Relaxed structures: ScAgO2

One point defect at a time was put into ScAgO2: O vacancy; Sc vacancy; Ag-on-Sc antisite. The perfect cell has 32 atoms. Its lattice was held, and the atoms relaxed.

A neutral O vacancy in ScAgO2 (P63/mmc), 32-atom cell, relaxed in PBE:
{"group": "P3m1", "cell": {"a": 6.472, "c": 12.453}, "sites": [["Ag", "1a", 0, 0, 0.2915], ["Ag", "1c", "2/3", "1/3", 0.7523], ["Ag", "3d", 0.0009, 0.5004, 0.2489], ["Ag", "3d", 0.1639, 0.3278, 0.747], ["O", "1a", 0, 0, 0.0819], ["O", "1c", "2/3", "1/3", 0.5821], ["O", "1c", "2/3", "1/3", 0.9181], ["O", "3d", 0.0025, 0.5012, 0.0811], ["O", "3d", 0.1617, 0.3234, 0.5761], ["O", "3d", 0.1666, 0.3333, 0.9147], ["O", "3d", 0.5007, 0.0014, 0.4187], ["Sc", "1b", "1/3", "2/3", 0.4958], ["Sc", "1b", "1/3", "2/3", 0.9964], ["Sc", "3d", 0.3289, 0.1645, 0.0023], ["Sc", "3d", 0.3431, 0.1716, 0.4991]]}

A neutral Sc vacancy in ScAgO2 (P63/mmc), 32-atom cell, spin-polarized, relaxed in PBE:
{"group": "P-3m1", "cell": {"a": 6.472, "c": 12.453}, "sites": [["Ag", "2d", "1/3", "2/3", 0.7494], ["Ag", "6i", 0.1734, 0.3469, 0.2502], ["O", "2d", "1/3", "2/3", 0.5817], ["O", "2d", "1/3", "2/3", 0.9144], ["O", "6i", 0.1663, 0.3326, 0.4176], ["O", "6i", 0.1829, 0.3658, 0.0892], ["Sc", "1b", 0, 0, 0.5], ["Sc", "3e", 0, 0.5, 0], ["Sc", "3f", 0, 0.5, 0.5]]}

A neutral Ag-on-Sc antisite in ScAgO2 (P63/mmc), 32-atom cell, spin-polarized, relaxed in PBE:
{"group": "P-3m1", "cell": {"a": 6.472, "c": 12.453}, "sites": [["Ag", "1a", 0, 0, 0], ["Ag", "2d", "1/3", "2/3", 0.7499], ["Ag", "6i", 0.1694, 0.3388, 0.2517], ["O", "2d", "1/3", "2/3", 0.5821], ["O", "2d", "1/3", "2/3", 0.9174], ["O", "6i", 0.1666, 0.3332, 0.4184], ["O", "6i", 0.1744, 0.3488, 0.0864], ["Sc", "1b", 0, 0, 0.5], ["Sc", "3e", 0, 0.5, 0], ["Sc", "3f", 0, 0.5, 0.5]]}
